Relaxed structures from a DFT study of P on C's site in C (Fd-3m)

They can include metastable forms and reference structures, such as a clean host or a free molecule. Learned potentials proposed many of the starting structures, and made any amorphous part.

A periodic cell (C127P, charge +1), relaxed in r2SCAN:
128
Lattice="7.1195 -7.1195 0 7.1195 0 7.1195 0 -7.1195 7.1195" pbc="T T T"
C 4.882 -3.991 1.332
C 3.129 -2.237 1.337
C 6.594 -5.706 1.416
C 1.416 -0.525 1.415
C 3.999 -4.892 2.224
C 2.225 -3.121 2.226
C 7.566 -8.482 2.251
C 5.754 -6.674 2.254
C 6.676 -7.565 3.126
C 4.882 -5.783 3.127
C 8.455 -5.784 3.123
C 3.116 -4.005 3.114
C 6.675 -3.99 3.127
C 1.336 -2.238 3.127
C 4.897 -2.225 3.114
C 3.129 -0.447 3.128
C 7.565 -10.234 4.004
C 5.78 -8.455 4.007
C 9.345 -8.456 4.01
C 4.004 -6.674 4.002
C 7.564 -6.673 4.012
C 2.224 -4.892 3.998
C 5.782 -4.892 4.01
C 4.005 -3.115 4.005
C 6.676 -9.341 4.893
C 4.896 -7.563 4.896
C 8.456 -7.565 4.897
C 3.129 -5.784 4.878
C 6.674 -5.783 4.897
C 10.233 -5.786 4.894
C 1.336 -3.992 4.882
C 4.895 -4.005 4.896
C 8.454 -4.005 4.896
C 3.117 -2.224 4.895
C 6.676 -2.237 4.879
C 4.882 -0.443 4.881
C 7.565 -11.986 5.757
C 5.781 -10.227 5.779
C 9.344 -10.227 5.782
C 4.007 -8.456 5.783
C 7.563 -8.453 5.785
C 11.119 -8.455 5.783
C 2.252 -6.67 5.755
C 5.785 -6.675 5.785
C 9.341 -6.673 5.785
C 4.007 -4.894 5.783
C 7.563 -4.895 5.785
C 5.783 -3.118 5.781
C 1.416 -5.704 6.593
C 6.595 -0.524 6.595
C 6.672 -11.111 6.671
C 4.896 -9.344 6.676
C 8.455 -9.341 6.674
C 3.125 -7.565 6.673
C 6.676 -7.564 6.674
C 10.231 -7.565 6.672
C 4.899 -5.783 6.673
C 8.454 -5.784 6.675
C 12.004 -5.782 6.673
C 3.129 -3.99 6.672
C 6.674 -4.007 6.673
C 10.234 -4.006 6.674
C 4.881 -2.239 6.674
C 8.455 -2.234 6.673
P 7.564 -13.793 7.564
C 5.758 -11.986 7.566
C 9.372 -11.985 7.56
C 4.002 -10.233 7.565
C 7.562 -10.229 7.563
C 11.121 -10.233 7.564
C 2.252 -8.483 7.568
C 5.784 -8.452 7.563
C 9.341 -8.453 7.564
C 12.874 -8.483 7.561
C 4.01 -6.673 7.562
C 7.563 -6.674 7.564
C 11.116 -6.674 7.562
C 5.786 -4.896 7.564
C 9.342 -4.895 7.563
C 7.563 -3.121 7.563
C 8.457 -11.113 8.454
C 6.674 -9.341 8.453
C 10.233 -9.341 8.454
C 4.898 -7.563 8.453
C 8.454 -7.563 8.453
C 12.003 -7.564 8.453
C 3.126 -5.784 8.454
C 6.676 -5.785 8.454
C 10.232 -5.783 8.453
C 4.896 -4.005 8.452
C 8.455 -4.008 8.454
C 6.674 -2.236 8.454
C 11.126 -12.011 9.345
C 5.782 -10.23 9.343
C 9.345 -10.23 9.346
C 12.9 -10.238 9.345
C 4.011 -8.455 9.346
C 7.563 -8.452 9.341
C 11.12 -8.455 9.346
C 5.785 -6.675 9.343
C 9.342 -6.674 9.341
C 7.563 -4.896 9.343
C 9.372 -13.797 9.373
C 7.56 -11.984 9.371
C 10.235 -11.124 10.234
C 8.453 -9.342 10.232
C 12.013 -9.345 10.234
C 6.676 -7.565 10.231
C 10.232 -7.563 10.232
C 4.896 -5.785 10.231
C 8.455 -5.785 10.23
C 6.676 -4.005 10.232
C 11.123 -13.794 11.122
C 9.343 -12.012 11.127
C 12.9 -12.011 11.118
C 7.563 -10.234 11.123
C 11.122 -10.234 11.124
C 5.781 -8.454 11.118
C 9.344 -8.456 11.12
C 7.563 -6.673 11.118
C 12.013 -11.124 12.013
C 10.235 -9.344 12.014
C 8.456 -7.565 12.002
C 6.673 -5.782 12.002
C 12.875 -13.795 12.876
C 11.118 -12.013 12.901
C 9.345 -10.237 12.902
C 7.56 -8.481 12.875

A periodic cell (C127P, charge -1), relaxed in r2SCAN:
128
Lattice="7.1195 -7.1195 0 7.1195 0 7.1195 0 -7.1195 7.1195" pbc="T T T"
C 4.878 -3.98 1.33
C 3.14 -2.242 1.331
C 6.583 -5.683 1.394
C 1.438 -0.539 1.391
C 7.58 -8.476 2.242
C 5.76 -6.656 2.244
C 4 -4.887 2.228
C 2.232 -3.119 2.23
C 6.683 -7.555 3.105
C 4.88 -5.777 3.125
C 8.452 -5.784 3.105
C 3.118 -4.001 3.117
C 6.674 -3.982 3.125
C 1.345 -2.24 3.125
C 4.9 -2.223 3.117
C 3.136 -0.445 3.124
C 7.574 -10.23 4.008
C 9.35 -8.453 4.008
C 5.788 -8.449 4.002
C 4.007 -6.664 4.009
C 7.567 -6.67 3.999
C 2.23 -4.887 4.009
C 5.784 -4.887 4.008
C 4.006 -3.112 4.009
C 6.682 -9.337 4.895
C 4.901 -7.558 4.895
C 8.458 -7.559 4.893
C 3.136 -5.777 4.893
C 6.679 -5.781 4.893
C 10.236 -5.783 4.895
C 1.345 -3.981 4.891
C 4.901 -3.999 4.901
C 8.456 -4.003 4.895
C 3.118 -2.22 4.899
C 6.674 -2.239 4.892
C 4.88 -0.445 4.892
C 7.579 -11.985 5.774
C 5.789 -10.224 5.785
C 9.353 -10.223 5.787
C 11.119 -8.454 5.789
C 4.014 -8.45 5.785
C 7.569 -8.447 5.784
C 2.257 -6.657 5.774
C 5.79 -6.669 5.785
C 9.345 -6.672 5.784
C 4.015 -4.884 5.788
C 7.566 -4.892 5.784
C 5.781 -3.12 5.789
C 1.437 -5.684 6.624
C 6.586 -0.538 6.624
C 6.679 -11.107 6.679
C 4.903 -9.338 6.678
C 8.46 -9.334 6.678
C 3.134 -7.561 6.681
C 6.681 -7.559 6.677
C 10.234 -7.561 6.679
C 4.905 -5.779 6.678
C 8.457 -5.782 6.676
C 12.005 -5.782 6.681
C 3.14 -3.979 6.686
C 6.678 -4.006 6.68
C 10.236 -4.004 6.678
C 4.879 -2.241 6.686
C 8.458 -2.237 6.682
P 7.565 -13.788 7.569
C 5.753 -11.977 7.569
C 9.382 -11.975 7.565
C 4.009 -10.23 7.57
C 7.569 -10.219 7.567
C 11.129 -10.23 7.566
C 2.264 -8.487 7.571
C 12.874 -8.483 7.567
C 5.79 -8.45 7.567
C 9.345 -8.448 7.569
C 4.018 -6.67 7.568
C 7.567 -6.671 7.568
C 11.116 -6.67 7.569
C 5.79 -4.892 7.57
C 9.345 -4.894 7.566
C 7.569 -3.123 7.57
C 8.459 -11.105 8.456
C 6.679 -9.335 8.456
C 10.236 -9.337 8.458
C 4.905 -7.562 8.458
C 8.457 -7.559 8.459
C 12.005 -7.56 8.455
C 3.133 -5.781 8.456
C 6.681 -5.783 8.459
C 10.233 -5.78 8.459
C 4.902 -4.003 8.458
C 8.46 -4.008 8.458
C 6.68 -2.234 8.457
C 5.781 -10.221 9.347
C 4.016 -8.457 9.347
C 9.376 -13.805 9.362
C 7.552 -11.982 9.362
C 11.134 -12.012 9.351
C 9.344 -10.223 9.351
C 12.909 -10.237 9.351
C 7.566 -8.448 9.352
C 11.12 -8.448 9.351
C 5.79 -6.672 9.352
C 9.344 -6.67 9.352
C 7.568 -4.894 9.352
C 10.238 -11.121 10.235
C 8.455 -9.338 10.242
C 12.019 -9.34 10.235
C 6.679 -7.56 10.244
C 10.236 -7.559 10.242
C 4.901 -5.783 10.242
C 8.459 -5.781 10.242
C 6.681 -4.004 10.241
C 11.126 -13.798 11.127
C 9.345 -12.011 11.122
C 12.908 -12.012 11.134
C 7.558 -10.23 11.128
C 11.126 -10.23 11.128
C 5.784 -8.454 11.128
C 9.344 -8.449 11.134
C 7.567 -6.671 11.136
C 12.019 -11.122 12.019
C 10.238 -9.34 12.02
C 8.451 -7.557 12.031
C 6.684 -5.787 12.032
C 12.88 -13.805 12.892
C 11.12 -12.013 12.905
C 9.345 -10.237 12.905
C 7.552 -8.479 12.894

A periodic cell (C127P, charge -1, atomic moments summing to 0.8 μB), relaxed in r2SCAN:
128
Lattice="7.1195 -7.1195 0 7.1195 0 7.1195 0 -7.1195 7.1195" pbc="T T T"
C 4.88 -3.98 1.337
C 3.124 -2.238 1.33
C 6.609 -5.663 1.438
C 1.409 -0.523 1.397
C 7.568 -8.471 2.238
C 5.768 -6.652 2.249
C 4.002 -4.889 2.229
C 2.223 -3.12 2.226
C 6.679 -7.556 3.113
C 4.881 -5.777 3.133
C 8.451 -5.779 3.121
C 3.113 -4.004 3.113
C 6.679 -3.98 3.135
C 1.334 -2.239 3.125
C 4.895 -2.223 3.112
C 3.121 -0.444 3.122
C 7.565 -10.234 4.004
C 5.785 -8.45 4.003
C 9.342 -8.457 4.007
C 4.002 -6.668 4.007
C 7.562 -6.67 4.006
C 2.223 -4.891 4.001
C 5.779 -4.887 4.011
C 4.003 -3.115 4.004
C 6.675 -9.341 4.894
C 4.896 -7.561 4.893
C 8.455 -7.563 4.894
C 3.12 -5.785 4.886
C 6.675 -5.781 4.895
C 10.239 -5.786 4.896
C 1.333 -3.99 4.883
C 4.896 -4.006 4.896
C 8.455 -4.007 4.893
C 3.113 -2.224 4.895
C 6.678 -2.248 4.872
C 4.881 -0.452 4.875
C 7.568 -11.997 5.77
C 5.786 -10.23 5.786
C 9.342 -10.229 5.782
C 4.004 -8.452 5.783
C 7.565 -8.451 5.783
C 11.121 -8.459 5.779
C 2.24 -6.665 5.767
C 5.784 -6.672 5.784
C 9.347 -6.675 5.784
C 4.004 -4.892 5.783
C 7.563 -4.896 5.783
C 5.779 -3.123 5.779
C 1.408 -5.706 6.611
C 6.609 -0.564 6.569
C 6.677 -11.114 6.682
C 4.895 -9.342 6.674
C 8.456 -9.339 6.675
C 3.116 -7.563 6.676
C 6.676 -7.562 6.674
C 10.24 -7.564 6.675
C 4.895 -5.783 6.674
C 8.457 -5.786 6.673
C 12.027 -5.792 6.681
C 3.124 -3.991 6.679
C 6.675 -4.009 6.672
C 10.239 -4.008 6.675
C 4.881 -2.248 6.671
C 8.454 -2.24 6.668
C 12.884 -8.488 7.544
P 7.48 -13.794 7.564
C 5.764 -11.979 7.583
C 9.363 -11.988 7.558
C 4.003 -10.231 7.568
C 7.563 -10.225 7.566
C 11.123 -10.236 7.559
C 2.244 -8.479 7.57
C 5.784 -8.452 7.564
C 9.347 -8.451 7.564
C 4.003 -6.674 7.564
C 7.564 -6.674 7.563
C 11.128 -6.674 7.564
C 5.784 -4.896 7.563
C 9.346 -4.896 7.563
C 7.564 -3.123 7.561
C 12.027 -7.556 8.446
C 6.677 -2.234 8.445
C 8.453 -11.107 8.459
C 6.674 -9.339 8.455
C 10.239 -9.34 8.453
C 4.896 -7.565 8.453
C 8.457 -7.562 8.454
C 3.117 -5.785 8.45
C 6.676 -5.786 8.453
C 10.24 -5.784 8.452
C 4.895 -4.006 8.453
C 8.456 -4.009 8.452
C 11.123 -12.015 9.344
C 5.779 -10.224 9.348
C 9.345 -10.226 9.344
C 12.905 -10.238 9.341
C 4.004 -8.456 9.344
C 7.563 -8.452 9.344
C 11.129 -8.448 9.341
C 5.784 -6.676 9.343
C 9.347 -6.673 9.342
C 7.565 -4.897 9.344
C 9.36 -13.802 9.36
C 7.553 -11.964 9.387
C 10.235 -11.123 10.232
C 8.455 -9.341 10.234
C 12.019 -9.342 10.231
C 6.675 -7.567 10.232
C 10.238 -7.562 10.231
C 4.895 -5.786 10.234
C 8.455 -5.786 10.233
C 6.675 -4.007 10.233
C 11.122 -13.8 11.12
C 9.345 -12.013 11.126
C 12.904 -12.017 11.124
C 7.558 -10.234 11.123
C 11.126 -10.233 11.123
C 5.78 -8.461 11.116
C 9.345 -8.454 11.12
C 7.562 -6.678 11.122
C 12.019 -11.126 12.015
C 10.235 -9.345 12.015
C 8.451 -7.57 12.006
C 6.679 -5.792 12.014
C 12.886 -13.815 12.878
C 11.129 -12.019 12.906
C 9.344 -10.241 12.903
C 7.553 -8.503 12.859

A periodic cell (C127P, charge -3), relaxed in r2SCAN:
128
Lattice="7.1195 -7.1195 0 7.1195 0 7.1195 0 -7.1195 7.1195" pbc="T T T"
C 4.884 -3.972 1.339
C 3.12 -2.237 1.327
C 1.401 -0.516 1.397
C 6.619 -5.652 1.45
C 7.562 -8.461 2.236
C 5.771 -6.648 2.248
C 4.005 -4.886 2.234
C 2.222 -3.12 2.226
C 6.682 -7.55 3.11
C 4.88 -5.771 3.139
C 8.448 -5.773 3.122
C 3.114 -4.004 3.113
C 6.68 -3.976 3.138
C 1.333 -2.242 3.124
C 4.898 -2.224 3.113
C 3.12 -0.444 3.12
C 7.563 -10.234 4.004
C 9.342 -8.456 4.005
C 5.784 -8.447 4.004
C 4.003 -6.665 4.008
C 7.563 -6.67 4.006
C 2.223 -4.892 4.002
C 5.777 -4.883 4.013
C 4.003 -3.114 4.004
C 6.674 -9.339 4.896
C 4.894 -7.562 4.894
C 8.455 -7.563 4.895
C 3.119 -5.785 4.889
C 6.676 -5.778 4.895
C 10.242 -5.784 4.899
C 1.333 -3.988 4.884
C 4.898 -4.004 4.895
C 8.456 -4.008 4.892
C 6.68 -2.252 4.87
C 3.113 -2.224 4.894
C 4.88 -0.457 4.869
C 7.561 -12.008 5.771
C 5.785 -10.226 5.788
C 9.341 -10.228 5.781
C 4.002 -8.454 5.781
C 7.566 -8.451 5.782
C 11.125 -8.462 5.774
C 2.235 -6.662 5.771
C 5.785 -6.668 5.783
C 9.352 -6.674 5.785
C 4.003 -4.893 5.783
C 7.562 -4.896 5.78
C 5.777 -3.124 5.778
C 1.4 -5.713 6.61
C 6.619 -0.576 6.556
C 6.675 -11.11 6.688
C 4.894 -9.341 6.675
C 8.457 -9.34 6.674
C 3.111 -7.562 6.678
C 6.675 -7.56 6.675
C 10.246 -7.561 6.676
C 4.894 -5.784 6.674
C 8.46 -5.785 6.674
C 12.044 -5.802 6.688
C 3.118 -3.993 6.68
C 6.675 -4.008 6.672
C 10.239 -4.008 6.676
C 4.883 -2.257 6.669
C 8.451 -2.245 6.664
C 12.89 -8.492 7.536
P 7.459 -13.794 7.564
C 5.769 -11.975 7.591
C 9.355 -11.996 7.558
C 4.004 -10.23 7.569
C 7.562 -10.222 7.567
C 11.124 -10.239 7.557
C 2.237 -8.472 7.57
C 5.784 -8.453 7.566
C 9.35 -8.451 7.564
C 3.997 -6.675 7.564
C 7.564 -6.673 7.563
C 11.136 -6.674 7.564
C 5.783 -4.895 7.561
C 9.35 -4.897 7.564
C 7.563 -3.125 7.56
C 12.045 -7.547 8.44
C 3.111 -5.787 8.449
C 6.675 -2.237 8.44
C 8.45 -11.103 8.463
C 6.675 -9.34 8.456
C 10.24 -9.341 8.45
C 4.895 -7.566 8.454
C 8.46 -7.563 8.453
C 6.675 -5.788 8.451
C 10.246 -5.787 8.452
C 4.894 -4.007 8.453
C 8.457 -4.008 8.452
C 11.121 -12.014 9.346
C 5.777 -10.224 9.35
C 9.344 -10.227 9.343
C 12.905 -10.241 9.339
C 4.002 -8.456 9.345
C 7.562 -8.452 9.347
C 11.13 -8.447 9.341
C 5.784 -6.679 9.344
C 9.351 -6.674 9.342
C 7.566 -4.897 9.345
C 9.355 -13.807 9.356
C 7.553 -11.952 9.396
C 10.234 -11.125 10.232
C 8.456 -9.34 10.234
C 12.02 -9.34 10.23
C 6.675 -7.57 10.231
C 10.243 -7.563 10.229
C 4.894 -5.786 10.234
C 8.454 -5.785 10.232
C 6.674 -4.009 10.231
C 11.123 -13.802 11.12
C 9.344 -12.012 11.128
C 12.903 -12.02 11.123
C 7.553 -10.234 11.123
C 11.127 -10.233 11.123
C 5.778 -8.465 11.114
C 9.344 -8.455 11.117
C 7.563 -6.679 11.12
C 12.019 -11.128 12.016
C 10.233 -9.342 12.015
C 8.448 -7.575 12.005
C 6.682 -5.799 12.016
C 12.891 -13.818 12.878
C 11.131 -12.02 12.906
C 9.343 -10.241 12.903
C 7.552 -8.515 12.852

A periodic cell (C127P, charge -2, atomic moments summing to 0.4 μB), relaxed in r2SCAN:
128
Lattice="7.1195 -7.1195 0 7.1195 0 7.1195 0 -7.1195 7.1195" pbc="T T T"
C 4.882 -3.978 1.335
C 3.129 -2.239 1.328
C 6.608 -5.663 1.429
C 1.415 -0.528 1.394
C 7.571 -8.471 2.238
C 5.767 -6.648 2.247
C 4.003 -4.888 2.229
C 2.228 -3.122 2.227
C 6.683 -7.551 3.106
C 4.88 -5.774 3.132
C 8.448 -5.781 3.113
C 3.117 -4.003 3.115
C 6.68 -3.976 3.136
C 1.34 -2.242 3.123
C 4.9 -2.224 3.111
C 3.127 -0.444 3.122
C 7.57 -10.232 4.003
C 9.346 -8.456 4.006
C 5.788 -8.448 4.003
C 4.004 -6.665 4.007
C 7.563 -6.67 4.004
C 2.226 -4.89 4.003
C 5.781 -4.885 4.01
C 4.006 -3.112 4.005
C 6.679 -9.34 4.894
C 4.898 -7.559 4.893
C 8.457 -7.561 4.894
C 3.126 -5.782 4.889
C 6.678 -5.779 4.894
C 10.24 -5.783 4.895
C 1.339 -3.985 4.884
C 4.899 -4.003 4.897
C 8.458 -4.007 4.892
C 3.116 -2.222 4.897
C 6.678 -2.246 4.877
C 4.883 -0.452 4.879
C 7.57 -11.995 5.77
C 5.789 -10.226 5.786
C 9.347 -10.226 5.781
C 4.01 -8.451 5.782
C 11.124 -8.457 5.78
C 7.568 -8.449 5.782
C 2.244 -6.66 5.771
C 5.787 -6.669 5.783
C 9.35 -6.673 5.782
C 4.008 -4.888 5.785
C 7.566 -4.894 5.781
C 5.781 -3.124 5.78
C 1.414 -5.698 6.616
C 6.609 -0.561 6.579
C 6.679 -11.113 6.682
C 4.898 -9.34 6.676
C 8.46 -9.336 6.675
C 3.122 -7.562 6.677
C 6.679 -7.559 6.675
C 10.243 -7.562 6.675
C 4.899 -5.781 6.675
C 8.46 -5.783 6.674
C 12.028 -5.789 6.682
C 3.13 -3.986 6.682
C 6.678 -4.008 6.675
C 10.239 -4.007 6.675
C 4.886 -2.245 6.675
C 8.457 -2.24 6.671
C 12.888 -8.484 7.549
P 7.499 -13.793 7.569
C 5.764 -11.978 7.582
C 9.368 -11.986 7.559
C 4.007 -10.231 7.57
C 7.566 -10.22 7.565
C 11.129 -10.233 7.56
C 2.249 -8.479 7.57
C 5.788 -8.452 7.564
C 9.35 -8.449 7.564
C 4.007 -6.673 7.565
C 7.568 -6.673 7.564
C 11.129 -6.672 7.564
C 5.787 -4.894 7.564
C 9.349 -4.895 7.564
C 7.567 -3.122 7.561
C 12.027 -7.555 8.446
C 6.68 -2.235 8.448
C 8.454 -11.105 8.456
C 6.678 -9.338 8.455
C 10.24 -9.338 8.453
C 4.9 -7.564 8.454
C 8.459 -7.561 8.455
C 3.119 -5.785 8.45
C 6.679 -5.786 8.454
C 10.242 -5.784 8.453
C 4.898 -4.006 8.454
C 8.457 -4.008 8.452
C 11.126 -12.015 9.346
C 5.781 -10.222 9.349
C 9.345 -10.227 9.345
C 12.908 -10.238 9.345
C 4.009 -8.456 9.345
C 7.566 -8.451 9.347
C 11.129 -8.447 9.343
C 5.786 -6.675 9.346
C 9.349 -6.672 9.346
C 7.568 -4.896 9.347
C 9.364 -13.804 9.359
C 7.553 -11.963 9.383
C 10.238 -11.122 10.234
C 8.458 -9.34 10.234
C 12.022 -9.339 10.232
C 6.679 -7.565 10.234
C 10.24 -7.562 10.233
C 4.896 -5.784 10.235
C 8.456 -5.785 10.235
C 6.678 -4.007 10.235
C 11.126 -13.801 11.122
C 9.345 -12.013 11.121
C 12.905 -12.016 11.127
C 7.558 -10.231 11.125
C 11.128 -10.231 11.125
C 5.782 -8.46 11.118
C 9.346 -8.454 11.124
C 7.566 -6.678 11.126
C 12.021 -11.124 12.017
C 10.237 -9.342 12.017
C 8.453 -7.566 12.014
C 6.684 -5.792 12.02
C 12.89 -13.814 12.88
C 11.129 -12.018 12.905
C 9.345 -10.24 12.901
C 7.554 -8.499 12.865

A periodic cell (C127P, atomic moments summing to 0.4 μB), relaxed in r2SCAN:
128
Lattice="7.1195 -7.1195 0 7.1195 0 7.1195 0 -7.1195 7.1195" pbc="T T T"
C 4.875 -3.985 1.329
C 3.133 -2.243 1.33
C 6.585 -5.691 1.398
C 1.431 -0.535 1.395
C 7.573 -8.478 2.24
C 5.757 -6.663 2.244
C 3.996 -4.891 2.224
C 2.227 -3.122 2.225
C 6.678 -7.561 3.108
C 4.878 -5.782 3.124
C 8.451 -5.787 3.11
C 3.114 -4.005 3.114
C 6.673 -3.988 3.123
C 1.339 -2.24 3.123
C 4.896 -2.225 3.113
C 3.13 -0.447 3.123
C 7.568 -10.234 4.003
C 5.785 -8.453 4.001
C 9.345 -8.457 4.005
C 4.003 -6.67 4.005
C 7.563 -6.673 4.001
C 2.225 -4.892 4.003
C 5.78 -4.892 4.005
C 4.003 -3.114 4.004
C 6.677 -9.342 4.892
C 4.897 -7.563 4.891
C 8.455 -7.564 4.891
C 3.129 -5.782 4.885
C 6.674 -5.784 4.892
C 10.232 -5.785 4.891
C 1.338 -3.988 4.884
C 4.896 -4.004 4.895
C 8.453 -4.006 4.891
C 3.114 -2.224 4.895
C 6.673 -2.24 4.884
C 4.878 -0.447 4.884
C 7.573 -11.989 5.767
C 5.784 -10.229 5.782
C 9.347 -10.227 5.783
C 4.009 -8.454 5.781
C 7.564 -8.451 5.782
C 11.116 -8.457 5.784
C 2.253 -6.664 5.766
C 5.785 -6.674 5.782
C 9.341 -6.674 5.781
C 4.01 -4.89 5.784
C 7.563 -4.896 5.782
C 5.779 -3.121 5.784
C 1.429 -5.694 6.613
C 6.585 -0.537 6.609
C 6.674 -11.113 6.674
C 4.898 -9.343 6.674
C 8.456 -9.339 6.673
C 3.129 -7.565 6.675
C 6.676 -7.563 6.673
C 10.23 -7.564 6.673
C 4.9 -5.783 6.673
C 8.454 -5.785 6.673
C 12.002 -5.784 6.675
C 3.133 -3.986 6.678
C 6.674 -4.008 6.674
C 10.233 -4.006 6.674
C 4.876 -2.243 6.679
C 8.456 -2.237 6.675
P 7.549 -13.795 7.564
C 5.75 -11.98 7.566
C 9.378 -11.98 7.561
C 4.004 -10.234 7.565
C 7.564 -10.225 7.563
C 11.123 -10.233 7.562
C 2.26 -8.487 7.567
C 5.785 -8.453 7.562
C 9.341 -8.452 7.564
C 12.87 -8.487 7.561
C 4.012 -6.675 7.564
C 7.563 -6.674 7.564
C 11.114 -6.674 7.563
C 5.785 -4.896 7.564
C 9.341 -4.896 7.563
C 7.564 -3.123 7.563
C 8.455 -11.11 8.452
C 6.674 -9.34 8.453
C 10.232 -9.341 8.453
C 4.9 -7.565 8.454
C 8.454 -7.563 8.454
C 12.002 -7.564 8.452
C 3.129 -5.783 8.452
C 6.677 -5.785 8.454
C 10.23 -5.784 8.453
C 4.898 -4.006 8.453
C 8.456 -4.009 8.454
C 6.675 -2.236 8.452
C 11.129 -12.013 9.346
C 5.779 -10.226 9.343
C 9.342 -10.228 9.346
C 12.904 -10.238 9.345
C 4.01 -8.458 9.343
C 7.562 -8.452 9.345
C 11.117 -8.453 9.345
C 5.786 -6.674 9.345
C 9.341 -6.673 9.345
C 7.564 -4.896 9.345
C 9.373 -13.803 9.362
C 7.552 -11.985 9.363
C 10.235 -11.124 10.232
C 8.453 -9.341 10.235
C 12.015 -9.343 10.232
C 6.675 -7.564 10.236
C 10.232 -7.562 10.235
C 4.897 -5.785 10.236
C 8.455 -5.785 10.236
C 6.676 -4.006 10.235
C 11.122 -13.797 11.122
C 9.341 -12.014 11.12
C 12.904 -12.015 11.126
C 7.558 -10.234 11.123
C 11.123 -10.233 11.123
C 5.781 -8.456 11.122
C 9.342 -8.453 11.126
C 7.563 -6.674 11.126
C 12.015 -11.124 12.014
C 10.235 -9.344 12.015
C 8.451 -7.562 12.017
C 6.678 -5.787 12.019
C 12.875 -13.804 12.883
C 11.118 -12.014 12.901
C 9.342 -10.24 12.901
C 7.552 -8.482 12.884
